Relaxed structures: SrMg2SnGe

In SrMg2SnGe, every Sn atom was replaced by Al, In or Pb. Each began in the structure of SrMg2SnGe, and the atoms and the lattice relaxed within its symmetry.

SrMg2SnGe (I4mm), relaxed in r2SCAN (VASP):
{"group": "I4mm", "cell": {"a": 4.635, "c": 35.79}, "sites": [["Ge", "2a", 0, 0, 0.133], ["Ge", "2a", 0, 0, 0.2049], ["Ge", "2a", 0, 0, 0.789], ["Mg", "4b", 0, 0.5, 0.0908], ["Mg", "4b", 0, 0.5, 0.2473], ["Mg", "4b", 0, 0.5, 0.4137], ["Sn", "2a", 0, 0, 0.4617], ["Sn", "2a", 0, 0, 0.5426], ["Sn", "2a", 0, 0, 0.8658], ["Sr", "2a", 0, 0, 0.0021], ["Sr", "2a", 0, 0, 0.3282], ["Sr", "2a", 0, 0, 0.6692]]}

SrMg2SnGe (I4mm), relaxed in PBEsol (VASP):
{"group": "I4mm", "cell": {"a": 4.593, "c": 35.86}, "sites": [["Ge", "2a", 0, 0, 0.1336], ["Ge", "2a", 0, 0, 0.2044], ["Ge", "2a", 0, 0, 0.7895], ["Mg", "4b", 0, 0.5, 0.0909], ["Mg", "4b", 0, 0.5, 0.2471], ["Mg", "4b", 0, 0.5, 0.4138], ["Sn", "2a", 0, 0, 0.4622], ["Sn", "2a", 0, 0, 0.5423], ["Sn", "2a", 0, 0, 0.8652], ["Sr", "2a", 0, 0, 0.0022], ["Sr", "2a", 0, 0, 0.328], ["Sr", "2a", 0, 0, 0.669]]}

SrMg2AlGe (I4mm), relaxed in PBEsol (VASP):
{"group": "I4mm", "cell": {"a": 4.5, "c": 35.412}, "sites": [["Al", "2a", 0, 0, 0.4647], ["Al", "2a", 0, 0, 0.5377], ["Al", "2a", 0, 0, 0.8654], ["Ge", "2a", 0, 0, 0.1328], ["Ge", "2a", 0, 0, 0.2042], ["Ge", "2a", 0, 0, 0.7944], ["Mg", "4b", 0, 0.5, 0.0868], ["Mg", "4b", 0, 0.5, 0.2493], ["Mg", "4b", 0, 0.5, 0.415], ["Sr", "2a", 0, 0, 0.0008], ["Sr", "2a", 0, 0, 0.3303], ["Sr", "2a", 0, 0, 0.6676]]}

SrMg2InGe (I4mm), relaxed in r2SCAN (VASP):
{"group": "I4mm", "cell": {"a": 4.588, "c": 36.299}, "sites": [["Ge", "2a", 0, 0, 0.1343], ["Ge", "2a", 0, 0, 0.2046], ["Ge", "2a", 0, 0, 0.7898], ["In", "2a", 0, 0, 0.4633], ["In", "2a", 0, 0, 0.5416], ["In", "2a", 0, 0, 0.8643], ["Mg", "4b", 0, 0.5, 0.091], ["Mg", "4b", 0, 0.5, 0.2472], ["Mg", "4b", 0, 0.5, 0.4138], ["Sr", "2a", 0, 0, 0.0022], ["Sr", "2a", 0, 0, 0.3268], ["Sr", "2a", 0, 0, 0.669]]}

SrMg2InGe (I4mm), relaxed in PBEsol (VASP):
{"group": "I4mm", "cell": {"a": 4.549, "c": 36.283}, "sites": [["Ge", "2a", 0, 0, 0.1344], ["Ge", "2a", 0, 0, 0.2042], ["Ge", "2a", 0, 0, 0.7905], ["In", "2a", 0, 0, 0.4637], ["In", "2a", 0, 0, 0.5411], ["In", "2a", 0, 0, 0.8643], ["Mg", "4b", 0, 0.5, 0.0905], ["Mg", "4b", 0, 0.5, 0.2475], ["Mg", "4b", 0, 0.5, 0.4139], ["Sr", "2a", 0, 0, 0.0023], ["Sr", "2a", 0, 0, 0.3267], ["Sr", "2a", 0, 0, 0.6689]]}

SrMg2PbGe (I4mm), relaxed in PBEsol (VASP):
{"group": "I4mm", "cell": {"a": 4.582, "c": 37.087}, "sites": [["Ge", "2a", 0, 0, 0.1364], ["Ge", "2a", 0, 0, 0.2042], ["Ge", "2a", 0, 0, 0.787], ["Mg", "4b", 0, 0.5, 0.0946], ["Mg", "4b", 0, 0.5, 0.2459], ["Mg", "4b", 0, 0.5, 0.4122], ["Pb", "2a", 0, 0, 0.4612], ["Pb", "2a", 0, 0, 0.5449], ["Pb", "2a", 0, 0, 0.8627], ["Sr", "2a", 0, 0, 0.0027], ["Sr", "2a", 0, 0, 0.3254], ["Sr", "2a", 0, 0, 0.6699]]}

SrMg2AlGe (I4mm), held on the lattice of SrMg2SnGe, relaxed in r2SCAN (VASP):
{"group": "I4mm", "cell": {"a": 4.635, "c": 35.791}, "sites": [["Al", "2a", 0, 0, 0.4644], ["Al", "2a", 0, 0, 0.5381], ["Al", "2a", 0, 0, 0.8653], ["Ge", "2a", 0, 0, 0.1327], ["Ge", "2a", 0, 0, 0.2048], ["Ge", "2a", 0, 0, 0.7936], ["Mg", "4b", 0, 0.5, 0.0872], ["Mg", "4b", 0, 0.5, 0.249], ["Mg", "4b", 0, 0.5, 0.4149], ["Sr", "2a", 0, 0, 0.0006], ["Sr", "2a", 0, 0, 0.3307], ["Sr", "2a", 0, 0, 0.6676]]}

SrMg2AlGe (I4mm), held on the lattice of SrMg2SnGe, relaxed in PBEsol (VASP):
{"group": "I4mm", "cell": {"a": 4.593, "c": 35.854}, "sites": [["Al", "2a", 0, 0, 0.4646], ["Al", "2a", 0, 0, 0.5377], ["Al", "2a", 0, 0, 0.8654], ["Ge", "2a", 0, 0, 0.1328], ["Ge", "2a", 0, 0, 0.2044], ["Ge", "2a", 0, 0, 0.7942], ["Mg", "4b", 0, 0.5, 0.0867], ["Mg", "4b", 0, 0.5, 0.2493], ["Mg", "4b", 0, 0.5, 0.415], ["Sr", "2a", 0, 0, 0.0008], ["Sr", "2a", 0, 0, 0.3305], ["Sr", "2a", 0, 0, 0.6676]]}
